Relaxed structures: HfZrTi2N4

In HfZrTi2N4, one Ti atom in 8 (site 2 of 2) was replaced by V or Bi. All runs used one cell of 32 atoms, in which the atoms and the lattice relaxed.

V substituting for Ti (site 2 of 2) in HfZrTi2N4 (I-4m2), 1 in 8, spin-polarized, relaxed in PBE (Quantum ESPRESSO):
{"group": "I-42m", "cell": {"a": 6.267, "c": 17.664}, "sites": [["Hf", "8i", 0.2486, 0.2486, 0.1244], ["N", "4e", 0, 0, 0.1221], ["N", "4e", 0, 0, 0.3779], ["N", "8h", 0, 0.5, 0.1278], ["N", "8i", 0.2494, 0.2494, 0.4988], ["N", "8i", 0.2499, 0.2499, 0.7508], ["Ti", "2b", 0, 0, 0.5], ["Ti", "4d", 0, 0.5, 0.25], ["Ti", "8i", 0.2469, 0.2469, 0.3754], ["V", "2a", 0, 0, 0], ["Zr", "4c", 0, 0.5, 0], ["Zr", "4e", 0, 0, 0.2501]]}

Bi substituting for Ti (site 2 of 2) in HfZrTi2N4 (I-4m2), 1 in 8, relaxed in PBE (Quantum ESPRESSO):
{"group": "I-42m", "cell": {"a": 6.351, "c": 17.956}, "sites": [["Bi", "2a", 0, 0, 0], ["Hf", "8i", 0.2474, 0.2474, 0.6284], ["N", "4e", 0, 0, 0.1309], ["N", "4e", 0, 0, 0.3788], ["N", "8h", 0, 0.5, 0.1279], ["N", "8i", 0.2355, 0.2355, 0.501], ["N", "8i", 0.2498, 0.2498, 0.2508], ["Ti", "2b", 0, 0, 0.5], ["Ti", "4d", 0, 0.5, 0.25], ["Ti", "8i", 0.2388, 0.2388, 0.3707], ["Zr", "4c", 0, 0.5, 0], ["Zr", "4e", 0, 0, 0.2523]]}
